Relaxed structures: Hf2Ti3CN4

One point defect at a time was put into Hf2Ti3CN4: N-on-C antisite; Ti-on-Hf antisite (next to 3 C and 3 N). The perfect cell has 40 atoms. Its lattice was held, and the atoms relaxed.

Hf2Ti3CN4 (R3m), relaxed in r2SCAN (VASP):
{"group": "R3m", "cell": {"a": 3.109, "c": 37.719}, "sites": [["C", "3a", 0, 0, 0.4974], ["Hf", "3a", 0, 0, 0.0005], ["Hf", "3a", 0, 0, 0.1991], ["N", "3a", 0, 0, 0.0988], ["N", "3a", 0, 0, 0.2997], ["N", "3a", 0, 0, 0.7017], ["N", "3a", 0, 0, 0.9017], ["Ti", "3a", 0, 0, 0.4018], ["Ti", "3a", 0, 0, 0.6008], ["Ti", "3a", 0, 0, 0.7983]]}

Hf2Ti3CN4 (R3m), relaxed in PBEsol (VASP):
{"group": "R3m", "cell": {"a": 3.087, "c": 37.468}, "sites": [["C", "3a", 0, 0, 0.4971], ["Hf", "3a", 0, 0, 0.0006], ["Hf", "3a", 0, 0, 0.1992], ["N", "3a", 0, 0, 0.0989], ["N", "3a", 0, 0, 0.2994], ["N", "3a", 0, 0, 0.7021], ["N", "3a", 0, 0, 0.9019], ["Ti", "3a", 0, 0, 0.4017], ["Ti", "3a", 0, 0, 0.6008], ["Ti", "3a", 0, 0, 0.7981]]}

A neutral N-on-C antisite in Hf2Ti3CN4 (R3m), 40-atom cell, relaxed in r2SCAN (VASP):
{"group": "R3m", "cell": {"a": 6.218, "c": 37.719}, "sites": [["C", "9b", 0.0002, 0.5001, 0.0025], ["Hf", "3a", 0, 0, 0.3006], ["Hf", "3a", 0, 0, 0.4995], ["Hf", "9b", 0.0011, 0.5005, 0.3009], ["Hf", "9b", 0.1667, 0.3334, 0.8328], ["N", "3a", 0, 0, 0.0019], ["N", "3a", 0, 0, 0.2004], ["N", "3a", 0, 0, 0.4007], ["N", "3a", 0, 0, 0.5989], ["N", "3a", 0, 0, 0.7982], ["N", "9b", 0.0002, 0.5001, 0.7983], ["N", "9b", 0.0015, 0.5008, 0.5985], ["N", "9b", 0.1669, 0.3337, 0.5336], ["N", "9b", 0.1672, 0.3344, 0.7343], ["Ti", "3a", 0, 0, 0.098], ["Ti", "3a", 0, 0, 0.7018], ["Ti", "3a", 0, 0, 0.8993], ["Ti", "9b", 0.0019, 0.501, 0.098], ["Ti", "9b", 0.1674, 0.3349, 0.2327], ["Ti", "9b", 0.169, 0.338, 0.0352]]}

A neutral N-on-C antisite in Hf2Ti3CN4 (R3m), 40-atom cell, relaxed in PBEsol (VASP):
{"group": "R3m", "cell": {"a": 6.173, "c": 37.468}, "sites": [["C", "9b", 0.0002, 0.5001, 0.5028], ["Hf", "3a", 0, 0, 0.8006], ["Hf", "3a", 0, 0, 0.9994], ["Hf", "9b", 0.0006, 0.5003, 0.8008], ["Hf", "9b", 0.1667, 0.3334, 0.3327], ["N", "3a", 0, 0, 0.0986], ["N", "3a", 0, 0, 0.2977], ["N", "3a", 0, 0, 0.5023], ["N", "3a", 0, 0, 0.7007], ["N", "3a", 0, 0, 0.9006], ["N", "9b", 0.0001, 0.5001, 0.2978], ["N", "9b", 0.0012, 0.5006, 0.0983], ["N", "9b", 0.1668, 0.3336, 0.034], ["N", "9b", 0.1671, 0.3342, 0.2342], ["Ti", "3a", 0, 0, 0.202], ["Ti", "3a", 0, 0, 0.3993], ["Ti", "3a", 0, 0, 0.5981], ["Ti", "9b", 0.0016, 0.5008, 0.5981], ["Ti", "9b", 0.1673, 0.3347, 0.7328], ["Ti", "9b", 0.1684, 0.3367, 0.5352]]}

A neutral Ti-on-Hf antisite (next to 3 C and 3 N) in Hf2Ti3CN4 (R3m), 40-atom cell, relaxed in r2SCAN (VASP):
{"group": "R3m", "cell": {"a": 6.218, "c": 37.719}, "sites": [["C", "3a", 0, 0, 0.5024], ["C", "9b", 0.0061, 0.5031, 0.5018], ["Hf", "3a", 0, 0, 0.9999], ["Hf", "9b", 0.1668, 0.3337, 0.3329], ["Hf", "9b", 0.1671, 0.3343, 0.1338], ["N", "3a", 0, 0, 0.0983], ["N", "3a", 0, 0, 0.2983], ["N", "3a", 0, 0, 0.7005], ["N", "3a", 0, 0, 0.9009], ["N", "9b", 0.0008, 0.5004, 0.9009], ["N", "9b", 0.1668, 0.3335, 0.0339], ["N", "9b", 0.167, 0.3339, 0.6316], ["N", "9b", 0.1691, 0.3382, 0.4322], ["Ti", "3a", 0, 0, 0.201], ["Ti", "3a", 0, 0, 0.399], ["Ti", "3a", 0, 0, 0.5981], ["Ti", "3a", 0, 0, 0.8026], ["Ti", "9b", 0.0003, 0.5001, 0.5981], ["Ti", "9b", 0.006, 0.503, 0.3999], ["Ti", "9b", 0.1674, 0.3347, 0.5346]]}

A neutral Ti-on-Hf antisite (next to 3 C and 3 N) in Hf2Ti3CN4 (R3m), 40-atom cell, relaxed in PBEsol (VASP):
{"group": "R3m", "cell": {"a": 6.173, "c": 37.468}, "sites": [["C", "3a", 0, 0, 0.5027], ["C", "9b", 0.0067, 0.5034, 0.502], ["Hf", "3a", 0, 0, 0.9998], ["Hf", "9b", 0.1668, 0.3336, 0.3328], ["Hf", "9b", 0.1671, 0.3342, 0.1337], ["N", "3a", 0, 0, 0.0981], ["N", "3a", 0, 0, 0.2979], ["N", "3a", 0, 0, 0.7008], ["N", "3a", 0, 0, 0.9008], ["N", "9b", 0.0009, 0.5004, 0.9007], ["N", "9b", 0.1669, 0.3337, 0.0343], ["N", "9b", 0.1669, 0.3339, 0.6312], ["N", "9b", 0.1696, 0.3392, 0.4321], ["Ti", "3a", 0, 0, 0.2011], ["Ti", "3a", 0, 0, 0.3991], ["Ti", "3a", 0, 0, 0.5982], ["Ti", "3a", 0, 0, 0.8024], ["Ti", "9b", 0.0002, 0.5001, 0.5982], ["Ti", "9b", 0.0054, 0.5027, 0.3999], ["Ti", "9b", 0.1673, 0.3346, 0.5348]]}
